Relaxed structures: NiH

The outermost plane of Ni on both faces of a (001) film of NiH was replaced by Li, V or Co. The film has 8 atoms in its cell. They relaxed, at the in-plane lattice that an earlier step gave it.

A (001) film of NiH, about 7 Å thick, relaxed in PBE (GPAW):
8
Lattice="2.6319 0 0 0 2.6319 0 0 0 18.5842" pbc="T T F"
H 0 0 6.329
Ni 1.316 1.316 6.58
Ni 0 0 8.369
H 1.316 1.316 8.364
H 0 0 10.22
Ni 1.316 1.316 10.215
Ni 0 0 12.005
H 1.316 1.316 12.255

A (001) film of NiH, about 7 Å thick, with Li for the outermost Ni, relaxed in PBE (GPAW):
8
Lattice="2.6319 0 0 0 2.6319 0 0 0 18.9046" pbc="T T F"
Li 1.316 1.316 6.665
H 0 0 6.81
Ni 0 0 8.5
H 1.316 1.316 8.644
H 0 0 10.26
Ni 1.316 1.316 10.404
H 1.316 1.316 12.095
Li 0 0 12.239

A (001) film of NiH, about 7 Å thick, with V for the outermost Ni, relaxed in PBE (GPAW):
8
Lattice="2.6319 0 0 0 2.6319 0 0 0 18.9046" pbc="T T F"
H 0 0 5.847
V 1.316 1.316 6.6
Ni 0 0 8.432
H 1.316 1.316 8.587
H 0 0 10.317
Ni 1.316 1.316 10.473
V 0 0 12.304
H 1.316 1.316 13.057

A (001) film of NiH, about 7 Å thick, with Co for the outermost Ni, spin-polarized, relaxed in PBE (GPAW):
8
Lattice="2.6319 0 0 0 2.6319 0 0 0 18.9046" pbc="T T F"
H 0 0 6.357
Co 1.316 1.316 6.731
Ni 0 0 8.509
H 1.316 1.316 8.525
H 0 0 10.379
Ni 1.316 1.316 10.396
Co 0 0 12.174
H 1.316 1.316 12.548
